Relaxed structures: ScTi2N

In ScTi2N, every Ti atom was replaced by V, Zr or Hf. Each began in the structure of ScTi2N, and the atoms and the lattice relaxed within its symmetry.

ScTi2N (Cmmm), relaxed in PBEsol (our DFT code):
{"group": "Cmmm", "cell": {"a": 4.538, "b": 8.596, "c": 3.013}, "sites": [["N", "2b", 0, 0.5, 0], ["Sc", "2a", 0, 0, 0], ["Ti", "4j", 0, 0.3408, 0.5]]}

ScTi2N (Cmmm), relaxed in SOGGA11 (VASP):
{"group": "Cmmm", "cell": {"a": 4.614, "b": 8.816, "c": 3.073}, "sites": [["N", "2b", 0, 0.5, 0], ["Sc", "2a", 0, 0, 0], ["Ti", "4j", 0, 0.3437, 0.5]]}

ScTi2N (Cmmm), relaxed in LDA (Quantum ESPRESSO):
{"group": "Cmmm", "cell": {"a": 4.479, "b": 8.508, "c": 2.986}, "sites": [["N", "2b", 0, 0.5, 0], ["Sc", "2a", 0, 0, 0], ["Ti", "4j", 0, 0.3398, 0.5]]}

ScTi2N (Cmmm), relaxed in r2SCAN+SOC (our DFT code):
{"group": "Cmmm", "cell": {"a": 4.582, "b": 8.678, "c": 3.041}, "sites": [["N", "2b", 0, 0.5, 0], ["Sc", "2a", 0, 0, 0], ["Ti", "4j", 0, 0.3416, 0.5]]}

ScTi2N (Cmmm), relaxed in HSE06 (our DFT code):
{"group": "Cmmm", "cell": {"a": 4.601, "b": 8.632, "c": 3.03}, "sites": [["N", "2b", 0, 0.5, 0], ["Sc", "2a", 0, 0, 0], ["Ti", "4j", 0, 0.3426, 0.5]]}

ScV2N (Cmmm), relaxed in PBEsol (our DFT code):
{"group": "Cmmm", "cell": {"a": 4.441, "b": 7.975, "c": 2.89}, "sites": [["N", "2b", 0, 0.5, 0], ["Sc", "2a", 0, 0, 0], ["V", "4j", 0, 0.3329, 0.5]]}

ScV2N (Cmmm), relaxed in LDA (Quantum ESPRESSO):
{"group": "Cmmm", "cell": {"a": 4.386, "b": 7.91, "c": 2.863}, "sites": [["N", "2b", 0, 0.5, 0], ["Sc", "2a", 0, 0, 0], ["V", "4j", 0, 0.3319, 0.5]]}

ScV2N (Cmmm), relaxed in r2SCAN+SOC (our DFT code):
{"group": "Cmmm", "cell": {"a": 4.486, "b": 8.03, "c": 2.914}, "sites": [["N", "2b", 0, 0.5, 0], ["Sc", "2a", 0, 0, 0], ["V", "4j", 0, 0.3334, 0.5]]}

ScV2N (Cmmm), relaxed in HSE06 (our DFT code):
{"group": "Cmmm", "cell": {"a": 4.496, "b": 7.948, "c": 2.897}, "sites": [["N", "2b", 0, 0.5, 0], ["Sc", "2a", 0, 0, 0], ["V", "4j", 0, 0.3338, 0.5]]}

ScZr2N (Cmmm), relaxed in PBEsol (our DFT code):
{"group": "Cmmm", "cell": {"a": 4.63, "b": 9.489, "c": 3.225}, "sites": [["N", "2b", 0, 0.5, 0], ["Sc", "2a", 0, 0, 0], ["Zr", "4j", 0, 0.3435, 0.5]]}

ScZr2N (Cmmm), relaxed in LDA (Quantum ESPRESSO):
{"group": "Cmmm", "cell": {"a": 4.571, "b": 9.413, "c": 3.2}, "sites": [["N", "2b", 0, 0.5, 0], ["Sc", "2a", 0, 0, 0], ["Zr", "4j", 0, 0.3427, 0.5]]}

ScZr2N (Cmmm), relaxed in r2SCAN+SOC (our DFT code):
{"group": "Cmmm", "cell": {"a": 4.665, "b": 9.62, "c": 3.259}, "sites": [["N", "2b", 0, 0.5, 0], ["Sc", "2a", 0, 0, 0], ["Zr", "4j", 0, 0.3447, 0.5]]}

ScZr2N (Cmmm), relaxed in HSE06 (our DFT code):
{"group": "Cmmm", "cell": {"a": 4.642, "b": 9.643, "c": 3.253}, "sites": [["N", "2b", 0, 0.5, 0], ["Sc", "2a", 0, 0, 0], ["Zr", "4j", 0, 0.3466, 0.5]]}

ScHf2N (Cmmm), relaxed in PBEsol (our DFT code):
{"group": "Cmmm", "cell": {"a": 4.713, "b": 9.252, "c": 3.171}, "sites": [["Hf", "4j", 0, 0.3411, 0.5], ["N", "2b", 0, 0.5, 0], ["Sc", "2a", 0, 0, 0]]}

ScHf2N (Cmmm), relaxed in SOGGA11 (VASP):
{"group": "Cmmm", "cell": {"a": 4.831, "b": 9.432, "c": 3.217}, "sites": [["Hf", "4j", 0, 0.344, 0.5], ["N", "2b", 0, 0.5, 0], ["Sc", "2a", 0, 0, 0]]}

ScHf2N (Cmmm), relaxed in LDA (Quantum ESPRESSO):
{"group": "Cmmm", "cell": {"a": 4.638, "b": 9.187, "c": 3.145}, "sites": [["Hf", "4j", 0, 0.3409, 0.5], ["N", "2b", 0, 0.5, 0], ["Sc", "2a", 0, 0, 0]]}

ScHf2N (Cmmm), relaxed in r2SCAN+SOC (our DFT code):
{"group": "Cmmm", "cell": {"a": 4.783, "b": 9.283, "c": 3.19}, "sites": [["Hf", "4j", 0, 0.3411, 0.5], ["N", "2b", 0, 0.5, 0], ["Sc", "2a", 0, 0, 0]]}

ScHf2N (Cmmm), relaxed in HSE06 (our DFT code):
{"group": "Cmmm", "cell": {"a": 4.777, "b": 9.359, "c": 3.195}, "sites": [["Hf", "4j", 0, 0.3424, 0.5], ["N", "2b", 0, 0.5, 0], ["Sc", "2a", 0, 0, 0]]}

ScHf2N (Cmmm), held on the lattice of ScTi2N, relaxed in r2SCAN (our DFT code):
{"group": "Cmmm", "cell": {"a": 4.586, "b": 8.676, "c": 3.039}, "sites": [["Hf", "4j", 0, 0.3319, 0.5], ["N", "2b", 0, 0.5, 0], ["Sc", "2a", 0, 0, 0]]}

ScHf2N (Cmmm), held on the lattice of ScTi2N, relaxed in PBEsol (our DFT code):
{"group": "Cmmm", "cell": {"a": 4.537, "b": 8.596, "c": 3.013}, "sites": [["Hf", "4j", 0, 0.331, 0.5], ["N", "2b", 0, 0.5, 0], ["Sc", "2a", 0, 0, 0]]}

ScHf2N (Cmmm), held on the lattice of ScTi2N, relaxed in LDA (Quantum ESPRESSO):
{"group": "Cmmm", "cell": {"a": 4.479, "b": 8.507, "c": 2.985}, "sites": [["Hf", "4j", 0, 0.3297, 0.5], ["N", "2b", 0, 0.5, 0], ["Sc", "2a", 0, 0, 0]]}

ScHf2N (Cmmm), held on the lattice of ScTi2N, relaxed in r2SCAN+SOC (our DFT code):
{"group": "Cmmm", "cell": {"a": 4.582, "b": 8.678, "c": 3.041}, "sites": [["Hf", "4j", 0, 0.3321, 0.5], ["N", "2b", 0, 0.5, 0], ["Sc", "2a", 0, 0, 0]]}

ScHf2N (Cmmm), held on the lattice of ScTi2N, relaxed in HSE06 (our DFT code):
{"group": "Cmmm", "cell": {"a": 4.601, "b": 8.632, "c": 3.03}, "sites": [["Hf", "4j", 0, 0.3317, 0.5], ["N", "2b", 0, 0.5, 0], ["Sc", "2a", 0, 0, 0]]}
